Relaxed structures: La4Cu4O4SSe3

A uniaxial stress strained La4Cu4O4SSe3 along [110]. Positive strain is tensile. Indices refer to the conventional cell of the ordered crystal (P4mm). On the tetragonal axes of the simpler crystal in which S and Se aren't told apart, [110] is of the type <100>. The atoms and the rest of the lattice relaxed, so that the only stress is the imposed one.

La4Cu4O4SSe3 (P4mm), relaxed in r2SCAN (VASP):
{"group": "P4mm", "cell": {"a": 5.714, "c": 8.733}, "sites": [["Cu", "4d", 0.2638, 0.2638, 0.6363], ["La", "1a", 0, 0, 0.003], ["La", "1b", 0.5, 0.5, 0.0043], ["La", "2c", 0, 0.5, 0.2879], ["O", "4d", 0.2501, 0.2501, 0.1458], ["S", "1b", 0.5, 0.5, 0.4758], ["Se", "1a", 0, 0, 0.482], ["Se", "2c", 0, 0.5, 0.8086]]}

La4Cu4O4SSe3 (P4mm), -0.8% uniaxial strain along [110], relaxed in r2SCAN (VASP):
{"group": "Cmm2", "cell": {"a": 8.016, "b": 8.088, "c": 8.767}, "sites": [["Cu", "4d", 0.2364, 0.5, 0.3635], ["Cu", "4e", 0, 0.2639, 0.3638], ["La", "2a", 0, 0, 0.9971], ["La", "2b", 0, 0.5, 0.9959], ["La", "4c", 0.25, 0.25, 0.712], ["O", "4d", 0.2499, 0.5, 0.8537], ["O", "4e", 0, 0.2501, 0.8547], ["S", "2b", 0, 0.5, 0.5244], ["Se", "2a", 0, 0, 0.5183], ["Se", "4c", 0.25, 0.25, 0.1912]]}

La4Cu4O4SSe3 (P4mm), +0.8% uniaxial strain along [110], relaxed in r2SCAN (VASP):
{"group": "Cmm2", "cell": {"a": 8.074, "b": 8.145, "c": 8.698}, "sites": [["Cu", "4d", 0.2363, 0.5, 0.6365], ["Cu", "4e", 0, 0.2642, 0.6362], ["La", "2a", 0, 0, 0.0031], ["La", "2b", 0, 0.5, 0.0045], ["La", "4c", 0.25, 0.25, 0.2877], ["O", "4d", 0.2499, 0.5, 0.1463], ["O", "4e", 0, 0.2501, 0.1454], ["S", "2b", 0, 0.5, 0.4759], ["Se", "2a", 0, 0, 0.4823], ["Se", "4c", 0.25, 0.25, 0.8086]]}

La4Cu4O4SSe3 (P4mm), +1.6% uniaxial strain along [110], relaxed in r2SCAN (VASP):
{"group": "Cmm2", "cell": {"a": 8.067, "b": 8.21, "c": 8.664}, "sites": [["Cu", "4d", 0.2363, 0.5, 0.6366], ["Cu", "4e", 0, 0.2647, 0.6361], ["La", "2a", 0, 0, 0.0032], ["La", "2b", 0, 0.5, 0.0047], ["La", "4c", 0.25, 0.25, 0.2874], ["O", "4d", 0.2499, 0.5, 0.1466], ["O", "4e", 0, 0.2502, 0.145], ["S", "2b", 0, 0.5, 0.476], ["Se", "2a", 0, 0, 0.4826], ["Se", "4c", 0.25, 0.25, 0.8084]]}

La4Cu4O4SSe3 (P4mm), +1.6% uniaxial strain along [110], relaxed in PBEsol (VASP):
{"group": "Cmm2", "cell": {"a": 7.993, "b": 8.131, "c": 8.494}, "sites": [["Cu", "4d", 0.2363, 0.5, 0.6373], ["Cu", "4e", 0, 0.2642, 0.6359], ["La", "2a", 0, 0, 0.0007], ["La", "2b", 0, 0.5, 0.0022], ["La", "4c", 0.25, 0.25, 0.2897], ["O", "4d", 0.2499, 0.5, 0.1466], ["O", "4e", 0, 0.2501, 0.1446], ["S", "2b", 0, 0.5, 0.4742], ["Se", "2a", 0, 0, 0.4813], ["Se", "4c", 0.25, 0.25, 0.81]]}

La4Cu4O4SSe3 (P4mm), +1.6% uniaxial strain along [110], other dimensions held, relaxed in r2SCAN (VASP):
{"group": "Cmm2", "cell": {"a": 8.08, "b": 8.21, "c": 8.733}, "sites": [["Cu", "4d", 0.2362, 0.5, 0.6364], ["Cu", "4e", 0, 0.2648, 0.636], ["La", "2a", 0, 0, 0.0041], ["La", "2b", 0, 0.5, 0.0054], ["La", "4c", 0.25, 0.25, 0.2867], ["O", "4d", 0.2499, 0.5, 0.1466], ["O", "4e", 0, 0.2502, 0.1451], ["S", "2b", 0, 0.5, 0.4765], ["Se", "2a", 0, 0, 0.4828], ["Se", "4c", 0.25, 0.25, 0.8081]]}

La4Cu4O4SSe3 (P4mm), +1.6% uniaxial strain along [110], other dimensions held, relaxed in PBEsol (VASP):
{"group": "Cmm2", "cell": {"a": 8.003, "b": 8.131, "c": 8.567}, "sites": [["Cu", "4d", 0.2363, 0.5, 0.637], ["Cu", "4e", 0, 0.2642, 0.6358], ["La", "2a", 0, 0, 0.0017], ["La", "2b", 0, 0.5, 0.003], ["La", "4c", 0.25, 0.25, 0.289], ["O", "4d", 0.2499, 0.5, 0.1466], ["O", "4e", 0, 0.2501, 0.1448], ["S", "2b", 0, 0.5, 0.4749], ["Se", "2a", 0, 0, 0.4815], ["Se", "4c", 0.25, 0.25, 0.8095]]}
